Relaxed structures: GeSb2Te4

In GeSb2Te4, one Ge atom in 4 was replaced by Li, Ga or In. All runs used one cell of 28 atoms, in which the atoms and the lattice relaxed.

Li substituting for Ge in GeSb2Te4 (R-3m), 1 in 4, relaxed in r2SCAN (VASP):
{"group": "R-3m", "cell": {"a": 8.583, "c": 39.013}, "sites": [["Ge", "9e", 0, 0.5, 0], ["Li", "3a", 0, 0, 0], ["Sb", "6c", 0, 0, 0.142], ["Sb", "18h", 0.002, 0.501, 0.141], ["Te", "6c", 0, 0, 0.2919], ["Te", "6c", 0, 0, 0.429], ["Te", "18h", 0.0008, 0.5004, 0.2928], ["Te", "18h", 0.0011, 0.5006, 0.57]]}

Li substituting for Ge in GeSb2Te4 (R-3m), 1 in 4, relaxed in PBEsol (VASP):
{"group": "R-3m", "cell": {"a": 8.467, "c": 38.725}, "sites": [["Ge", "9e", 0, 0.5, 0], ["Li", "3a", 0, 0, 0], ["Sb", "6c", 0, 0, 0.1421], ["Sb", "18h", 0.0021, 0.5011, 0.1407], ["Te", "6c", 0, 0, 0.2919], ["Te", "6c", 0, 0, 0.4278], ["Te", "18h", 0.0014, 0.5007, 0.5709], ["Te", "18h", 0.0015, 0.5007, 0.7071]]}

Ga substituting for Ge in GeSb2Te4 (R-3m), 1 in 4, relaxed in r2SCAN (VASP):
{"group": "R-3m", "cell": {"a": 8.574, "c": 39.257}, "sites": [["Ga", "3a", 0, 0, 0], ["Ge", "9e", 0, 0.5, 0], ["Sb", "6c", 0, 0, 0.142], ["Sb", "18h", 0.001, 0.5005, 0.8581], ["Te", "6c", 0, 0, 0.292], ["Te", "6c", 0, 0, 0.4306], ["Te", "18h", 0, 0.5, 0.4304], ["Te", "18h", 0.004, 0.502, 0.7074]]}

In substituting for Ge in GeSb2Te4 (R-3m), 1 in 4, relaxed in r2SCAN (VASP):
{"group": "R-3m", "cell": {"a": 8.629, "c": 39.288}, "sites": [["Ge", "9e", 0, 0.5, 0], ["In", "3a", 0, 0, 0], ["Sb", "6c", 0, 0, 0.1405], ["Sb", "18h", 0.0037, 0.5018, 0.8574], ["Te", "6c", 0, 0, 0.2919], ["Te", "6c", 0, 0, 0.4341], ["Te", "18h", 0.0013, 0.5007, 0.4303], ["Te", "18h", 0.0051, 0.5026, 0.2915]]}

In substituting for Ge in GeSb2Te4 (R-3m), 1 in 4, relaxed in PBEsol (VASP):
{"group": "R-3m", "cell": {"a": 8.526, "c": 38.857}, "sites": [["Ge", "9e", 0, 0.5, 0], ["In", "3a", 0, 0, 0], ["Sb", "6c", 0, 0, 0.1407], ["Sb", "18h", 0.0035, 0.5017, 0.8577], ["Te", "6c", 0, 0, 0.2919], ["Te", "6c", 0, 0, 0.4322], ["Te", "18h", 0.0015, 0.5008, 0.4295], ["Te", "18h", 0.0072, 0.5036, 0.2911]]}
